Orthorhombic BaSrOI2 from first principles

This crystal was derived from Sr2OI2 (C2/c) by replacing 50% of the Sr by Ba in an ordered pattern.

How was it computed?
We optimised the atoms and lattice with plane-wave PBE in VASP, keeping the symmetry. We then ran the hybrid HSE06@PBE (GPAW) on the result. For comparison we relaxed it with the machine-learned potential MACE-MPA-0.

Computing times, on virtual CPUs of a shared server
Method | k-points | One run
PBE (VASP) | 4×4×4 | not given
r2SCAN (Quantum ESPRESSO) | 4×4×4 | 6.6 min on 16 CPUs
HSE06@PBE (GPAW) | 2×2×2 | not given
MACE-MPA-0 | n/a | under 1 s on 1 CPU
One run is the wall time to compute the 10-atom cell from scratch, at fixed geometry with those k-points, plus any analysis of its bands, orbitals and charges, which differs between methods.

Spin-orbit coupling is left out of the properties listed below, though the crystal holds I. The formation energy's elemental references include the I2 molecule.

What does the calculation predict?
Band gap (eV): PBE gives 3.17, HSE06@PBE gives 4.31
Formation energy (eV/atom): PBE gives −2.242, MACE-MPA-0 gives −2.320
Volume per atom (Å³): PBE gives 35.39, MACE-MPA-0 gives 35.16
Bulk modulus (GPa): MACE-MPA-0 gives 26
Harmonic-mean electron mass (m_e): PBE gives 0.557

In PBE the gap is indirect; the valence edge is mainly I p and O p; the conduction edge is mainly Ba d and Sr d. Local-orbital PBE+D3 in the program SIESTA disagrees on the harmonic-mean electron mass, giving 0.327 m_e.

What is known of its stability?
At 0 K, MACE-MPA-0 finds no imaginary vibration in a supercell of 80 atoms. Its PBE energy of mixing from Sr2OI2 and Ba2OI2 in the Ibam structure is +8 meV/atom.

Where are the atoms?
Orthorhombic, Ima2 (No. 46), with a = 6.750 Å, b = 7.725 Å, c = 13.576 Å
O 4a (0, 0, 0.7586)
Ba 4b (1/4, 0.679, 0.1586)
Sr 4b (1/4, 0.334, 0.3403)
I 4b (1/4, 0.159, 0.0963), 4b (3/4, 0.137, 0.3962)